Monoclinic Ti2WMoSi4 from first principles

The starting structure is that of TiSi (Pnma), with 1/4 of the Ti replaced by W and 1/4 of the Ti replaced by Mo in one ordered arrangement.

Structure relaxed by PBE in the program GPAW. Also run on that structure: SCAN (VASP). Relaxed separately: the machine-learned potential PET-MAD-S 1.6.

Computing times, on virtual CPUs of a shared server
Method | k-points | One run
PBE (GPAW) | 8×10×7 | 3.6 min on 8 CPUs
SCAN (VASP) | 8×10×7 | not given
PET-MAD-S 1.6 | n/a | under 1 s on 1 CPU
One run is the wall time to compute the 8-atom cell from scratch, at fixed geometry with those k-points, plus any analysis of its bands, orbitals and charges, which differs between methods.

The density of states is a broadened average over interpolated bands, and can be 20% or more from the value at the Fermi level itself.

Property | PBE | PET-MAD-S 1.6 | SCAN
Formation energy (eV/atom) | −0.447 | −0.483 | n/a
Volume per atom (Å³) | 14.62 | 14.30 | n/a
Bulk modulus (GPa) | n/a | 183 | n/a
Density of states at E_F (states/eV per atom) | 0.55 | n/a | 0.46

It has no band gap in PBE, and the states at the Fermi level are mainly Ti d, Mo d and W d.

At 0 K, PET-MAD-S 1.6 finds it unstable, with imaginary vibration in a supercell of 64 atoms (down to 119i cm⁻¹).

The crystal is monoclinic (Pm). Its primitive cell in JSON:
{"lattice_angstrom": [[4.8618, 0.0, -0.0002], [0.0, 4.0387, 0.0], [-0.1448, 0.0, 5.9552]], "species": ["Si", "Si", "Si", "Si", "Ti", "Ti", "Mo", "W"], "fractional": [[0.8432, 0.5, 0.5348], [0.1584, 0.0, 0.4672], [0.3558, 0.0, 0.9417], [0.6424, 0.5, 0.0561], [0.8566, 0.0, 0.828], [0.1422, 0.5, 0.1733], [0.3545, 0.5, 0.6802], [0.6469, 0.0, 0.3187]]}